Relaxed structures: CrZnSF5

One point defect at a time was put into CrZnSF5: F vacancy (site 8 of 10); Cr-on-Zn antisite (3-fold site); O interstitial. The perfect cell has 32 atoms. Its lattice was held, and the atoms relaxed.

CrZnSF5 (P1), spin-polarized, relaxed in HSE06:
32
Lattice="-0.924 4.1988 -5.9594 4.8546 -3.6697 -6.3399 -6.7115 -5.9451 -0.733" pbc="T T T"
S -1.234 -4.182 -12.079
F 0.925 -1.915 -11.627
S -1.301 -3.992 -10.152
F 2.827 -0.104 -10.045
Zn 0.02 -2.092 -9.881
F -1.11 -0.519 -9.567
Cr 3.278 -1.529 -8.884
F 1.396 -1.798 -8.559
F -3.299 -6.18 -8.207
F -2.46 -1.975 -7.882
F 3.785 -2.937 -7.706
F -2.833 0.727 -7.651
F -1.079 -6.887 -6.846
F -1.955 -4.371 -6.725
Cr -2.807 -6.024 -6.379
F -0.612 0.02 -6.29
F -1.488 2.536 -6.169
F -3.466 -7.763 -6.042
Zn -2.065 -2.546 -6.002
F -4.396 -5.153 -5.844
Zn 4.18 -3.508 -5.826
Cr -2.341 0.883 -5.822
S 0.156 -1.474 -5.563
F -2.999 -0.856 -5.485
F -2.265 -5.989 -4.552
F -2.494 -3.342 -4.262
Zn -5.301 -5.329 -4.098
F -1.799 0.918 -3.995
F -6.431 -3.757 -3.784
S 0.09 -1.284 -3.636
Cr -2.044 -4.766 -3.101
F -3.925 -5.036 -2.776

CrZnSF5 (P1), spin-polarized, relaxed in PBEsol:
32
Lattice="-1.062 4.1592 -5.8591 4.582 -3.6971 -6.1226 -6.4359 -5.8306 -0.8777" pbc="T T T"
S -1.343 -4.19 -11.86
F 0.661 -1.926 -11.354
S -1.559 -3.969 -9.944
F 2.411 -0.169 -9.79
Zn -0.246 -2.103 -9.622
F -1.235 -0.419 -9.478
Cr 2.969 -1.56 -8.646
F 1.109 -1.898 -8.265
F -3.364 -6.076 -8.145
F -2.459 -1.961 -7.827
F 3.581 -2.974 -7.52
F -1.111 -6.778 -6.899
F -1.919 -4.308 -6.716
Cr -2.75 -5.973 -6.353
F -0.715 0.065 -6.328
F -1.523 2.535 -6.145
F -3.419 -7.7 -5.998
Zn -2 -2.511 -5.939
F -4.317 -5.072 -5.802
Cr -2.354 0.871 -5.783
Zn 4.04 -3.524 -5.632
S 0.115 -1.506 -5.43
F -3.023 -0.856 -5.428
F -2.183 -5.954 -4.528
F -2.567 -3.315 -4.238
Zn -5.224 -5.249 -4.07
F -1.787 0.89 -3.957
F -6.213 -3.566 -3.926
S -0.101 -1.285 -3.514
Cr -2.009 -4.706 -3.094
F -3.869 -5.044 -2.713
F -1.906 -3.392 -1.715

A neutral Cr-on-Zn antisite (3-fold site) in CrZnSF5 (P1), 32-atom cell, spin-polarized, relaxed in HSE06:
32
Lattice="-0.924 4.1988 -5.9594 4.8546 -3.6697 -6.3399 -6.7115 -5.9451 -0.733" pbc="T T T"
S -1.145 -4.761 -11.912
Zn 3.236 0.725 -11.624
F 0.633 -2.139 -11.449
S -1.196 -4.291 -10.014
Cr -0.468 -2.057 -9.867
F 2.656 -0.2 -9.947
Cr 3.042 -1.643 -8.795
F 1.028 -1.967 -8.699
F -1.752 -1.872 -8.297
F -3.646 -6.286 -8.108
F -2.859 0.749 -7.66
F 3.386 -2.995 -7.52
F -1.197 -6.693 -7.243
F -2.047 -4.189 -6.931
Cr -2.656 -5.982 -6.488
F -0.691 0.187 -6.223
Zn -1.829 -2.532 -6.038
F -1.804 2.554 -6.04
F -3.251 -7.656 -5.825
Cr -2.496 0.849 -5.768
F -4.197 -5.096 -5.654
F -2.971 -0.988 -5.727
S 0.221 -1.294 -5.54
F -1.563 -5.794 -4.755
F -2.432 -3.222 -4.287
Zn -5.211 -5.23 -4.023
F -1.986 0.799 -3.94
F 0.024 -4.272 -3.718
F -6.634 -3.937 -3.6
S 0.162 -1.197 -3.616
Cr -1.811 -4.594 -3.217
F -3.595 -5.202 -2.912

A neutral Cr-on-Zn antisite (3-fold site) in CrZnSF5 (P1), 32-atom cell, spin-polarized, relaxed in PBEsol:
32
Lattice="-1.062 4.1592 -5.8591 4.582 -3.6971 -6.1226 -6.4359 -5.8306 -0.8777" pbc="T T T"
Zn 2.951 0.691 -11.362
F 0.423 -2.092 -11.234
S -1.331 -4.217 -9.861
Cr -0.661 -2.089 -9.677
F 2.276 -0.225 -9.713
Cr 2.753 -1.64 -8.576
F 0.777 -2.02 -8.442
F -1.943 -1.879 -8.133
F -3.66 -6.172 -8.032
F 3.174 -3.009 -7.342
F -1.218 -6.683 -7.2
F -1.978 -4.175 -6.875
Cr -2.638 -5.934 -6.434
F -0.759 0.229 -6.274
Zn -1.795 -2.509 -5.967
F -1.794 2.569 -6.046
F -3.268 -7.582 -5.793
S -5.838 -1.004 -5.656
Cr -2.454 0.851 -5.745
F -4.149 -5.011 -5.637
F -2.956 -0.965 -5.624
S 0.193 -1.377 -5.393
F -1.584 -5.778 -4.713
F -2.491 -3.217 -4.254
Zn -5.159 -5.184 -4.013
F -1.934 0.811 -3.914
F -0.004 -4.258 -3.67
F -6.398 -3.71 -3.727
S -0.051 -1.221 -3.477
Cr -1.832 -4.568 -3.183
F -3.604 -5.184 -2.847
F -1.943 -3.371 -1.719

A neutral Cr-on-Zn antisite (3-fold site) in CrZnSF5 (P1), 32-atom cell, spin-polarized, relaxed in r2SCAN:
32
Lattice="-1.0604 4.1587 -5.8765 4.5846 -3.6975 -6.1431 -6.4643 -5.8501 -0.8878" pbc="T T T"
Zn 2.909 0.685 -11.4
F 0.406 -2.101 -11.269
S -1.372 -4.303 -9.88
F 2.255 -0.235 -9.757
Cr -0.689 -2.092 -9.707
Cr 2.73 -1.642 -8.596
F 0.756 -2.026 -8.464
F -3.686 -6.187 -8.068
F -1.968 -1.882 -8.15
F -1.237 -6.737 -7.262
F 3.15 -3.007 -7.345
F -1.948 -4.193 -6.898
Cr -2.644 -5.95 -6.468
F -0.74 0.185 -6.28
F -1.762 2.564 -6.053
Zn -1.835 -2.51 -6.024
F -3.281 -7.606 -5.802
Cr -2.472 0.857 -5.762
S -5.869 -1.039 -5.654
F -2.97 -0.973 -5.659
F -4.142 -5.009 -5.642
S 0.192 -1.361 -5.415
F -1.569 -5.795 -4.728
F -2.484 -3.216 -4.297
Zn -5.172 -5.171 -4.035
F -1.967 0.809 -3.924
F -6.447 -3.742 -3.763
F -0.004 -4.256 -3.675
S -0.03 -1.216 -3.507
Cr -1.846 -4.559 -3.201
F -3.617 -5.181 -2.873
F -1.936 -3.368 -1.733

A neutral O interstitial in CrZnSF5 (P1), 32-atom cell, spin-polarized, relaxed in HSE06:
33
Lattice="-0.924 4.1988 -5.9594 4.8546 -3.6697 -6.3399 -6.7115 -5.9451 -0.733" pbc="T T T"
S -1.216 -4.174 -12.034
Zn 3.314 0.655 -11.765
F 1.069 -1.953 -11.535
S -1.295 -3.992 -10.11
F 2.848 -0.148 -10.026
Zn 0.088 -2.139 -9.876
F -1.082 -0.582 -9.566
Cr 3.342 -1.556 -8.869
F 1.491 -1.94 -8.565
F -3.334 -6.222 -8.166
F -2.45 -2.018 -7.863
F 3.9 -2.932 -7.694
F -2.798 0.734 -7.628
F -1.091 -6.881 -6.795
F -2.014 -4.402 -6.69
F -0.631 0.026 -6.424
Cr -2.837 -6.064 -6.337
F -1.404 2.539 -6.164
F -3.45 -7.82 -6.011
Zn -2.108 -2.57 -5.997
F -4.443 -5.189 -5.808
Cr -2.172 0.838 -5.819
S 0.255 -1.906 -5.481
F -2.922 -0.881 -5.426
F -2.334 -6 -4.492
F -2.507 -3.372 -4.223
Zn -5.137 -5.033 -4.013
F -1.516 0.857 -3.987
F -6.356 -3.606 -3.712
S -0.028 -1.791 -3.625
Cr -2.001 -4.78 -3.042
O 0.991 -0.954 -2.945
F -3.85 -4.939 -2.607

A neutral O interstitial in CrZnSF5 (P1), 32-atom cell, spin-polarized, relaxed in PBEsol:
33
Lattice="-1.062 4.1592 -5.8591 4.582 -3.6971 -6.1226 -6.4359 -5.8306 -0.8777" pbc="T T T"
S -1.322 -4.17 -11.787
Zn 3.046 0.61 -11.482
F 0.804 -1.975 -11.242
S -1.569 -3.961 -9.872
F 2.457 -0.207 -9.78
Zn -0.175 -2.167 -9.586
F -1.244 -0.527 -9.445
Cr 3.069 -1.577 -8.647
F 1.245 -2.048 -8.289
F -3.359 -6.118 -8.117
F -2.527 -2.01 -7.767
F 3.767 -2.938 -7.523
F -2.944 0.757 -7.515
F -1.1 -6.758 -6.797
F -1.982 -4.342 -6.662
F -0.709 0.06 -6.453
Cr -2.788 -6.012 -6.309
F -1.466 2.533 -6.137
F -3.404 -7.762 -5.992
Zn -2.058 -2.54 -5.906
F -4.39 -5.114 -5.823
Cr -2.203 0.836 -5.76
S 0.173 -1.887 -5.483
F -2.939 -0.861 -5.332
F -2.326 -5.973 -4.443
F -2.63 -3.363 -4.182
Zn -5.035 -4.95 -4.011
F -1.464 0.852 -3.974
F -6.116 -3.385 -3.885
S -0.136 -1.806 -3.587
Cr -2.01 -4.734 -3.01
O 0.926 -1.006 -2.882
F -3.836 -4.934 -2.515

A neutral O interstitial in CrZnSF5 (P1), 32-atom cell, spin-polarized, relaxed in r2SCAN:
33
Lattice="-1.0604 4.1587 -5.8765 4.5846 -3.6975 -6.1431 -6.4643 -5.8501 -0.8878" pbc="T T T"
S -1.326 -4.175 -11.815
Zn 3.038 0.603 -11.545
F 0.817 -1.955 -11.253
S -1.561 -3.97 -9.908
F 2.473 -0.2 -9.833
Zn -0.168 -2.154 -9.613
F -1.286 -0.554 -9.463
Cr 3.091 -1.563 -8.691
F 1.268 -2.056 -8.334
F -3.361 -6.135 -8.154
F -2.592 -2.024 -7.762
F 3.828 -2.918 -7.567
F -2.992 0.738 -7.531
F -1.099 -6.798 -6.802
F -1.987 -4.354 -6.655
F -0.729 0.006 -6.516
Cr -2.818 -6.025 -6.333
F -1.45 2.535 -6.182
F -3.422 -7.795 -6.042
Zn -2.141 -2.554 -5.914
F -4.432 -5.134 -5.849
Cr -2.203 0.836 -5.787
S 0.16 -1.937 -5.474
F -2.941 -0.866 -5.314
F -2.382 -5.985 -4.456
F -2.68 -3.386 -4.196
Zn -5.067 -4.947 -4.04
F -1.42 0.866 -4.004
F -6.125 -3.372 -3.927
S -0.117 -1.807 -3.597
Cr -2.062 -4.754 -3.009
O 0.947 -1.015 -2.919
F -3.896 -4.958 -2.53
